Computed properties of Pb2BiTaO6 (P4/mmm)

Pb2BiTaO6 was derived from Pb2BiVO6 (P4/mmm; itself made from PbTiO3 by substitution) by replacing V by Ta.

The DFT code relaxed the cell in PBEsol, with the DFT code's soft PAW datasets, plane waves to 420 eV, Gaussian smearing of 0.1 eV. A copy was also relaxed with the machine-learned potential MACE-MPA-0.

Computing times, on virtual CPUs of a shared Intel Xeon (Granite Rapids) server
Method | k-points | One run
PBEsol | 8×8×4 | 88 s on 1 CPU
r2SCAN | 8×8×4 | 50 s on 1 CPU
HSE06 | 4×4×2 | 4 min on 1 CPU
MACE-MPA-0 | n/a | under 1 s on 1 CPU
One run is the wall time to compute the 10-atom cell from scratch, at fixed geometry with those k-points, plus any analysis of its bands, orbitals and charges, which differs between methods.

A machine-learned potential finds that this structure, once disturbed, distorts and gains at least 208 meV per atom. The density of states is a broadened average over interpolated bands, and can be 20% or more from the value at the Fermi level itself.

The crystal is tetragonal (P4/mmm). Its primitive cell in extended XYZ format, in Å:
10
Lattice="4.21 0 0 0 4.21 0 0 0 8.4609" pbc="T T T"
O 0 2.105 0
O 2.105 0 0
O 2.105 2.105 6.536
O 0 2.105 4.23
O 2.105 0 4.23
O 2.105 2.105 1.925
Ta 2.105 2.105 0
Pb 0 0 6.31
Pb 0 0 2.151
Bi 2.105 2.105 4.23

Formation energy (eV/atom): PBEsol gives −1.527
Volume per atom (Å³): PBEsol gives 15.00, MACE-MPA-0 gives 15.63
Density of states at E_F (states/eV per atom): PBEsol gives 0.19

It has no band gap in PBEsol, and the states at the Fermi level are mainly Pb p, O p and Ta d.

At 0 K, MACE-MPA-0 finds it unstable, with imaginary vibration at the zone centre (down to 248i cm⁻¹).